Relaxed structures: TaNbN

One point defect at a time was put into TaNbN: N vacancy (site 2 of 2); Ta interstitial. The perfect cell has 27 atoms. Its lattice was held, and the atoms relaxed.

TaNbN (Cm), relaxed in PBE (VASP):
{"group": "Cm", "cell": {"a": 5.313, "b": 9.203, "c": 4.974, "beta": 90.01}, "sites": [["N", "2a", 0.0032, 0, 0.9999], ["N", "4b", 0.4997, 0.1667, 0.5005], ["Nb", "2a", 0.1669, 0.5, 0.7538], ["Nb", "4b", 0.3327, 0.3336, 0.2467], ["Ta", "2a", 0.3332, 0, 0.2495], ["Ta", "4b", 0.166, 0.1669, 0.7512]]}

A neutral N vacancy (site 2 of 2) in TaNbN (Cm), 27-atom cell, relaxed in PBE (VASP):
26
Lattice="-5.3122 0 4.9738 2.6566 -4.6016 4.9743 2.6566 4.6016 4.9743" pbc="T T T"
Nb 1.754 -3.043 3.758
Nb -0.892 -1.535 3.768
Ta -3.519 0 3.755
Ta 1.777 0 3.756
Nb -0.892 1.535 3.768
Nb 1.754 3.043 3.758
N 0.018 0 5.001
Ta 0.882 -1.532 6.236
Nb -1.762 0 6.223
Ta 0.882 1.532 6.236
N -0.003 -3.079 7.461
N -2.669 -1.536 7.456
N 2.664 -1.543 7.456
N -2.669 1.536 7.456
N 2.664 1.543 7.456
N -0.003 3.079 7.461
Nb -0.884 -1.527 8.695
Ta 1.768 0 8.683
Nb -0.884 1.527 8.695
N 0.018 0 9.925
Ta -1.764 -3.053 11.166
Ta 0.884 -1.539 11.168
Nb -1.772 0 11.156
Nb 3.519 0 11.165
Ta 0.884 1.539 11.168
Ta -1.764 3.053 11.166

A neutral Ta interstitial in TaNbN (Cm), 27-atom cell, relaxed in PBE (VASP):
28
Lattice="-5.3122 0 4.9738 2.6566 -4.6016 4.9743 2.6566 4.6016 4.9743" pbc="T T T"
N 0 0 0.016
Ta -3.629 0 3.621
Nb 1.783 -3.077 3.742
Nb -0.794 -1.501 3.662
Ta 1.827 0 3.698
Nb -0.794 1.501 3.662
Nb 1.783 3.077 3.742
N 0.062 0 4.878
Nb -2.122 0 5.698
Ta 0.946 -1.536 6.143
Ta 0.946 1.536 6.143
N 0.076 -3.092 7.393
N 0.076 3.092 7.393
N -2.518 -1.48 7.48
N 2.667 -1.484 7.457
N -2.518 1.48 7.48
N 2.667 1.484 7.457
Ta -0.718 0 7.659
Ta 1.8 0 8.754
Nb -0.812 -1.984 9.029
Nb -0.812 1.984 9.029
N 0.041 0 9.979
Ta 0.913 -1.56 11.237
Nb -1.714 0 11.178
Nb 3.545 0 11.157
Ta 0.913 1.56 11.237
Ta -1.804 -3.106 11.265
Ta -1.804 3.106 11.265
